Computed properties of MnCo3Ga2 (Cmmm)

The starting structure is a calculated one from the Alexandria database (agm005716922).

How was it computed?
PBEsol: plane-wave DFT (GPAW), gave the structure
PET-OMat-S: machine-learned potential, relaxed for itself
r2SCAN: meta-GGA DFT (VASP), at the PBEsol geometry
SCAN+rVV10: meta-GGA DFT (VASP), at the PBEsol geometry

Computing times, on virtual CPUs of a shared Intel Xeon server
Method | k-points | One run
PBEsol (GPAW) | 9×9×12 | 5.5 min on 8 CPUs
r2SCAN (VASP) | 9×9×12 | not given
SCAN+rVV10 (VASP) | 9×9×12 | not given
PET-OMat-S | n/a | under 1 s on 1 CPU
PBEsol+DMFT (w2dynamics) | 12×10×10 | not given
One run is the wall time to compute the 6-atom cell from scratch, at fixed geometry with those k-points, plus any analysis of its bands, orbitals and charges, which differs between methods. DMFT's k-points and times are for primitive cells, which can have fewer atoms, and one run covers its bands and all the iterations of its loop.

The formation energy's elemental references include antiferromagnetic fcc Mn. SCAN+rVV10 is the meta-GGA SCAN with nonlocal correlation for dispersion forces. The density of states is a broadened average over interpolated bands, and can be 20% or more from the value at the Fermi level itself. Bulk MnCo3Ga2 was computed with parallel spins. At its relaxed geometry under PBEsol, one antiparallel start ends within 15 meV per magnetic atom, so the true order is left open.

Where are the atoms?
The crystal is orthorhombic (Cmmm). Its primitive cell in POSCAR format:
MnCo3Ga2
1.0
1.9913 -5.9644 0
1.9913 5.9644 0
0 0 2.897
Mn Co Ga
1 3 2
Direct
0 0 0
0.5 0.5 0.5
0.8339 0.1661 0.5
0.1661 0.8339 0.5
0.6624 0.3376 0
0.3376 0.6624 0

What does the calculation predict?
Formation energy (eV/atom): PBEsol gives −0.229, PET-OMat-S gives −0.228
Spin moment per atom (μB): PBEsol gives 0.71, r2SCAN gives 0.89, SCAN+rVV10 gives 0.93
Volume per atom (Å³): PBEsol gives 11.47, PET-OMat-S gives 11.86
Bulk modulus (GPa): PET-OMat-S gives 169
Density of states within 0.4 eV of E_F (states/eV per atom): PBEsol gives 0.66, r2SCAN gives 0.64, SCAN+rVV10 gives 0.60

It has no band gap in PBEsol, and the states at the Fermi level are mainly Co d and Mn d. Dynamical mean-field theory (PBEsol+DMFT in w2dynamics; U = 7.3 eV and J = 0.88 eV on Co d; U = 6 eV and J = 0.76 eV on Mn d) describes the paramagnet at 600 K. Such results depend on U and J. The paramagnet is a bad metal, in which d electrons of Mn scatter too strongly to form quasiparticles, so it has no mass enhancement. It has unscreened d moments of up to 3.3 μB.

What is known of its stability?
At 0 K, PET-OMat-S finds no imaginary vibration in a supercell of 12 atoms.